Relaxed structures: Ti2Si

The crystal structure of Ti2Si was changed from P-62m to P63/mmc, P4/nmm or I4/mcm. The composition was held, and the atoms and the lattice relaxed within each structure's symmetry.

Ti2Si (P-62m), relaxed in LDA (VASP):
{"group": "P-62m", "cell": {"a": 6.78, "c": 3.386}, "sites": [["Si", "1a", 0, 0, 0], ["Si", "2d", "1/3", "2/3", 0.5], ["Ti", "3f", 0, 0.4023, 0], ["Ti", "3g", 0, 0.7393, 0.5]]}

Ti2Si (P-62m), relaxed in MS1 (VASP):
{"group": "P-62m", "cell": {"a": 6.864, "c": 3.481}, "sites": [["Si", "1a", 0, 0, 0], ["Si", "2d", "1/3", "2/3", 0.5], ["Ti", "3f", 0, 0.4029, 0], ["Ti", "3g", 0, 0.7414, 0.5]]}

Ti2Si (P63/mmc), relaxed in LDA (VASP):
{"group": "P6_3/mmc", "cell": {"a": 4.365, "c": 5.201}, "sites": [["Si", "2d", "1/3", "2/3", 0.75], ["Ti", "2a", 0, 0, 0], ["Ti", "2c", "1/3", "2/3", 0.25]]}

Ti2Si (P63/mmc), relaxed in MS1 (VASP):
{"group": "P6_3/mmc", "cell": {"a": 4.434, "c": 5.319}, "sites": [["Si", "2d", "1/3", "2/3", 0.75], ["Ti", "2a", 0, 0, 0], ["Ti", "2c", "1/3", "2/3", 0.25]]}

Ti2Si (P4/nmm), relaxed in LDA (VASP):
{"group": "P4/nmm", "origin": 2, "cell": {"a": 3.567, "c": 7.022}, "sites": [["Si", "2c", 0.25, 0.25, 0.2741], ["Ti", "2a", 0.25, 0.75, 0], ["Ti", "2c", 0.25, 0.25, 0.6393]]}

Ti2Si (P4/nmm), relaxed in MS1 (VASP):
{"group": "P4/nmm", "origin": 2, "cell": {"a": 3.669, "c": 7.053}, "sites": [["Si", "2c", 0.25, 0.25, 0.2727], ["Ti", "2a", 0.25, 0.75, 0], ["Ti", "2c", 0.25, 0.25, 0.6429]]}

Ti2Si (I4/mcm), relaxed in LDA (VASP):
{"group": "I4/mcm", "cell": {"a": 6.025, "c": 4.88}, "sites": [["Si", "4a", 0, 0, 0.25], ["Ti", "8h", 0.1523, 0.3477, 0.5]]}

Ti2Si (I4/mcm), relaxed in MS1 (VASP):
{"group": "I4/mcm", "cell": {"a": 6.154, "c": 4.927}, "sites": [["Si", "4a", 0, 0, 0.25], ["Ti", "8h", 0.1543, 0.3457, 0.5]]}
